Crystal record: BaCaAu6Ga2 (P4mm)

BaCaAu6Ga2 was built from SrAu3Ga (Fmm2) by replacing Sr by Ba, then making a 1 + 1 superlattice of Ba and Ca (001) planes.

The geometry is from PBEsol (GPAW, 550 eV cutoff) under symmetry constraints. Single-point runs followed with the hybrid HSE06 (VASP). Values from the machine-learned potential MACE-MPA-0 and r2SCAN (VASP) follow a separate relaxation.

Computing times, on virtual CPUs of a shared Intel Xeon server
Method | k-points | One run
PBEsol (GPAW) | 7×7×3 | 2.1 min on 2 CPUs
OFR2 (VASP) | 7×7×3 | not given
r2SCAN (VASP) | 7×7×3 | not given
HSE06 (VASP) | 8×8×4 | not given
MACE-MPA-0 | n/a | under 1 s on 1 CPU
One run is the wall time to compute the 10-atom cell from scratch, at fixed geometry with those k-points, plus any analysis of its bands, orbitals and charges, which differs between methods. HSE06 (VASP) takes its exact exchange from every second k-point along each axis.

A machine-learned potential finds that this structure, once disturbed, distorts and gains at least 11 meV per atom. HSE06 tends to make a metal's bands too wide and its moments too large, so a GGA is often nearer to measurement. The density of states is a broadened average over interpolated bands, and can be 20% or more from the value at the Fermi level itself.

Formation energy (eV/atom): PBEsol gives −0.507, MACE-MPA-0 gives −0.535, r2SCAN gives −0.580
Volume per atom (Å³): PBEsol gives 22.14, MACE-MPA-0 gives 23.21, r2SCAN gives 22.52
Density of states within 0.4 eV of E_F (states/eV per atom): PBEsol gives 0.42, HSE06 gives 0.34, r2SCAN gives 0.38

It has no band gap in PBEsol. It has none in HSE06 either.

At 0 K, MACE-MPA-0 finds it unstable, with imaginary vibration at the zone centre (down to 29i cm⁻¹).

The crystal is tetragonal (P4mm). Its primitive cell in POSCAR format:
BaCaAu6Ga2
1.0
4.7259 0 0
0 4.7259 0
0 0 9.9127
Ga Ca Ba Au
2 1 1 6
Direct
0 0 0.3533
0.5 0.5 0.8581
0 0 0.9982
0.5 0.5 0.5011
0.5 0.5 0.1025
0 0 0.6085
0 0.5 0.245
0.5 0 0.7682
0.5 0 0.245
0 0.5 0.7682